Relaxed structures: MoCoP

Films of MoCoP with (100) faces were cut to different thicknesses. Each has the bulk's composition, and bare surfaces. The in-plane lattice was held at the bulk's, and all atoms relaxed.

MoCoP (Pnma), relaxed in r2SCAN:
{"group": "Pnma", "cell": {"a": 5.775, "b": 3.716, "c": 6.671}, "sites": [["Co", "4c", 0.1393, 0.25, 0.4333], ["Mo", "4c", 0.033, 0.25, 0.8303], ["P", "4c", 0.2333, 0.75, 0.6195]]}

MoCoP (Pnma), relaxed in PBEsol:
{"group": "Pnma", "cell": {"a": 5.747, "b": 3.694, "c": 6.664}, "sites": [["Co", "4c", 0.141, 0.25, 0.4331], ["Mo", "4c", 0.0313, 0.25, 0.8291], ["P", "4c", 0.2333, 0.75, 0.6192]]}

The (100) surface of MoCoP (Pnma), 5.7 Å film, relaxed in r2SCAN:
12
Lattice="3.7156 0 0 0 6.6711 0 0 0 18.5544" pbc="T T F"
P 0.929 2.643 6.528
Co 2.787 3.581 7.006
Mo 2.787 1.157 7.745
Mo 0.929 5.556 8.075
Co 0.929 2.898 8.698
P 2.787 4.179 9.074
P 0.929 0.844 9.48
Co 2.787 6.233 9.856
Mo 2.787 2.22 10.479
Mo 0.929 4.493 10.809
Co 0.929 0.245 11.549
P 2.787 5.978 12.026

The (100) surface of MoCoP (Pnma), 5.7 Å film, relaxed in PBEsol:
12
Lattice="3.694 0 0 0 6.6637 0 0 0 18.5544" pbc="T T F"
P 0.924 2.595 6.546
Co 2.771 3.589 6.994
Mo 2.771 1.177 7.755
Mo 0.924 5.549 8.08
Co 0.924 2.903 8.709
P 2.771 4.178 9.066
P 0.924 0.846 9.489
Co 2.771 6.235 9.846
Mo 2.771 2.217 10.474
Mo 0.924 4.509 10.799
Co 0.924 0.258 11.56
P 2.771 5.927 12.008

The (100) surface of MoCoP (Pnma), 8.6 Å film, relaxed in r2SCAN:
18
Lattice="3.7156 0 0 0 6.6711 0 0 0 21.4278" pbc="T T F"
P 0.929 2.648 6.526
Co 2.787 3.545 7.054
Mo 2.787 1.091 7.715
Mo 0.929 5.518 8.043
Co 0.929 2.868 8.717
P 2.787 4.167 9.103
P 0.929 0.777 9.386
Co 2.787 6.21 9.905
Mo 2.787 2.204 10.526
Mo 0.929 4.467 10.901
Co 0.929 0.461 11.523
P 2.787 5.894 12.042
P 0.929 2.504 12.325
Co 2.787 3.803 12.711
Mo 2.787 1.153 13.385
Mo 0.929 5.581 13.713
Co 0.929 3.126 14.374
P 2.787 4.023 14.902

The (100) surface of MoCoP (Pnma), 8.6 Å film, relaxed in PBEsol:
18
Lattice="3.694 0 0 0 6.6637 0 0 0 21.4278" pbc="T T F"
P 0.924 2.588 6.553
Co 2.771 3.552 7.055
Mo 2.771 1.104 7.723
Mo 0.924 5.49 8.057
Co 0.924 2.855 8.736
P 2.771 4.157 9.11
P 0.924 0.768 9.39
Co 2.771 6.207 9.899
Mo 2.771 2.192 10.542
Mo 0.924 4.471 10.886
Co 0.924 0.456 11.529
P 2.771 5.896 12.038
P 0.924 2.507 12.318
Co 2.771 3.809 12.692
Mo 2.771 1.174 13.371
Mo 0.924 5.56 13.704
Co 0.924 3.112 14.373
P 2.771 4.076 14.875

The (100) surface of MoCoP (Pnma), 11.5 Å film, relaxed in r2SCAN:
24
Lattice="3.7156 0 0 0 6.6711 0 0 0 24.3012" pbc="T T F"
P 0.929 2.65 6.51
Co 2.787 3.565 7.039
Mo 2.787 1.106 7.707
Mo 0.929 5.547 8.047
Co 0.929 2.887 8.692
P 2.787 4.174 9.1
P 0.929 0.8 9.391
Co 2.787 6.224 9.918
Mo 2.787 2.218 10.498
Mo 0.929 4.497 10.865
Co 0.929 0.468 11.541
P 2.787 5.89 12.056
P 0.929 2.555 12.245
Co 2.787 3.803 12.76
Mo 2.787 1.161 13.436
Mo 0.929 5.553 13.804
Co 0.929 2.889 14.383
P 2.787 4.136 14.911
P 0.929 0.838 15.201
Co 2.787 6.222 15.609
Mo 2.787 2.212 16.254
Mo 0.929 4.442 16.594
Co 0.929 0.23 17.263
P 2.787 5.985 17.791

The (100) surface of MoCoP (Pnma), 11.5 Å film, relaxed in PBEsol:
24
Lattice="3.694 0 0 0 6.6637 0 0 0 24.3012" pbc="T T F"
P 0.924 2.597 6.544
Co 2.771 3.577 7.047
Mo 2.771 1.126 7.726
Mo 0.924 5.525 8.068
Co 0.924 2.88 8.718
P 2.771 4.172 9.111
P 0.924 0.795 9.404
Co 2.771 6.227 9.921
Mo 2.771 2.213 10.513
Mo 0.924 4.506 10.859
Co 0.924 0.472 11.556
P 2.771 5.892 12.059
P 0.924 2.56 12.242
Co 2.771 3.804 12.745
Mo 2.771 1.175 13.442
Mo 0.924 5.545 13.788
Co 0.924 2.895 14.38
P 2.771 4.127 14.897
P 0.924 0.84 15.19
Co 2.771 6.211 15.583
Mo 2.771 2.193 16.233
Mo 0.924 4.457 16.575
Co 0.924 0.245 17.254
P 2.771 5.929 17.757
